Relaxed structures: Ti4Fe2O

Biaxial strain was applied to Ti4Fe2O in the (001) plane. Positive strain is tensile. Indices refer to the conventional cell of the ordered crystal (C2/m). The atoms and the rest of the lattice relaxed, so that the only stress is the imposed one.

Ti4Fe2O (C2/m), +0.5% biaxial strain in the (001) plane, relaxed in PBE (VASP) (doubtful):
{"group": "C2/m", "cell": {"a": 4.474, "b": 9.442, "c": 4.433, "beta": 93.39}, "sites": [["Fe", "4i", 0.2048, 0.5, 0.2992], ["O", "2a", 0, 0, 0], ["Ti", "8j", 0.2489, 0.3494, 0.7568]]}

Ti4Fe2O (C2/m), +1% biaxial strain in the (001) plane, relaxed in PBE (VASP) (doubtful):
{"group": "C2/m", "cell": {"a": 4.496, "b": 9.489, "c": 4.413, "beta": 93.4}, "sites": [["Fe", "4i", 0.2042, 0.5, 0.2986], ["O", "2a", 0, 0, 0], ["Ti", "8j", 0.249, 0.3497, 0.7568]]}

Ti4Fe2O (C2/m), +1.5% biaxial strain in the (001) plane, relaxed in PBE (VASP) (doubtful):
{"group": "C2/m", "cell": {"a": 4.519, "b": 9.536, "c": 4.393, "beta": 93.4}, "sites": [["Fe", "4i", 0.2036, 0.5, 0.2982], ["O", "2a", 0, 0, 0], ["Ti", "8j", 0.2489, 0.35, 0.7567]]}

Ti4Fe2O (C2/m), +1.5% biaxial strain in the (001) plane, other dimensions held, relaxed in PBE (VASP) (doubtful):
{"group": "C2/m", "cell": {"a": 4.522, "b": 9.536, "c": 4.453, "beta": 93.45}, "sites": [["Fe", "4i", 0.2041, 0.5, 0.2989], ["O", "2a", 0, 0, 0], ["Ti", "8j", 0.2489, 0.3504, 0.7569]]}
